Relaxed structures: Ti3Ta3Al2C4

In Ti3Ta3Al2C4, one Al atom in 8 (next to 6 Al and 6 Ta) was replaced by Ga or Ge. All runs used one cell of 48 atoms, in which the atoms and the lattice relaxed.

Ti3Ta3Al2C4 (P3m1), relaxed in PBE (VASP):
{"group": "P3m1", "cell": {"a": 3.098, "c": 18.77}, "sites": [["Al", "1a", 0, 0, 0.2493], ["Al", "1a", 0, 0, 0.7525], ["C", "1b", "1/3", "2/3", 0.5685], ["C", "1b", "1/3", "2/3", 0.9296], ["C", "1c", "2/3", "1/3", 0.0657], ["C", "1c", "2/3", "1/3", 0.4324], ["Ta", "1b", "1/3", "2/3", 0.1298], ["Ta", "1b", "1/3", "2/3", 0.3683], ["Ta", "1c", "2/3", "1/3", 0.6319], ["Ti", "1a", 0, 0, 0.5], ["Ti", "1a", 0, 0, 0.9993], ["Ti", "1c", "2/3", "1/3", 0.8725]]}

Ga substituting for Al (next to 6 Al and 6 Ta) in Ti3Ta3Al2C4 (P3m1), 1 in 8, relaxed in PBE (VASP):
{"group": "P3m1", "cell": {"a": 6.2, "c": 18.74}, "sites": [["Al", "1a", 0, 0, 0.7525], ["Al", "3d", 0.5, 0, 0.7525], ["Al", "3d", 0.5, 0.0001, 0.2493], ["C", "1b", "1/3", "2/3", 0.0662], ["C", "1b", "1/3", "2/3", 0.432], ["C", "1c", "2/3", "1/3", 0.5683], ["C", "1c", "2/3", "1/3", 0.9298], ["C", "3d", 0.1667, 0.3333, 0.9298], ["C", "3d", 0.1667, 0.3334, 0.5683], ["C", "3d", 0.3331, 0.1665, 0.4321], ["C", "3d", 0.3331, 0.1666, 0.0661], ["Ga", "1a", 0, 0, 0.2492], ["Ta", "1b", "1/3", "2/3", 0.6318], ["Ta", "1c", "2/3", "1/3", 0.13], ["Ta", "1c", "2/3", "1/3", 0.3681], ["Ta", "3d", 0.1666, 0.3332, 0.368], ["Ta", "3d", 0.1666, 0.3333, 0.1301], ["Ta", "3d", 0.3333, 0.1667, 0.6318], ["Ti", "1a", 0, 0, 0.4998], ["Ti", "1a", 0, 0, 0.9995], ["Ti", "1b", "1/3", "2/3", 0.8727], ["Ti", "3d", 0, 0.5, 0.9996], ["Ti", "3d", 0, 0.5, 0.4997], ["Ti", "3d", 0.3334, 0.1667, 0.8727]]}

Ge substituting for Al (next to 6 Al and 6 Ta) in Ti3Ta3Al2C4 (P3m1), 1 in 8, relaxed in PBE (VASP):
{"group": "P3m1", "cell": {"a": 6.197, "c": 18.714}, "sites": [["Al", "1a", 0, 0, 0.7526], ["Al", "3d", 0.0001, 0.5001, 0.7526], ["Al", "3d", 0.5018, 0.0036, 0.2493], ["C", "1b", "1/3", "2/3", 0.067], ["C", "1b", "1/3", "2/3", 0.4314], ["C", "1c", "2/3", "1/3", 0.5681], ["C", "1c", "2/3", "1/3", 0.9301], ["C", "3d", 0.1667, 0.3334, 0.9302], ["C", "3d", 0.1667, 0.3334, 0.5679], ["C", "3d", 0.3324, 0.1662, 0.4317], ["C", "3d", 0.3326, 0.1663, 0.0665], ["Ge", "1a", 0, 0, 0.2493], ["Ta", "1b", "1/3", "2/3", 0.6316], ["Ta", "1c", "2/3", "1/3", 0.1305], ["Ta", "1c", "2/3", "1/3", 0.3677], ["Ta", "3d", 0.1664, 0.3328, 0.1313], ["Ta", "3d", 0.1664, 0.3328, 0.3668], ["Ta", "3d", 0.3333, 0.1667, 0.6316], ["Ti", "1a", 0, 0, 0.4994], ["Ti", "1a", 0, 0, 0.9999], ["Ti", "1b", "1/3", "2/3", 0.8728], ["Ti", "3d", 0.0002, 0.5001, 0.0001], ["Ti", "3d", 0.0004, 0.5002, 0.4992], ["Ti", "3d", 0.3334, 0.1667, 0.8728]]}
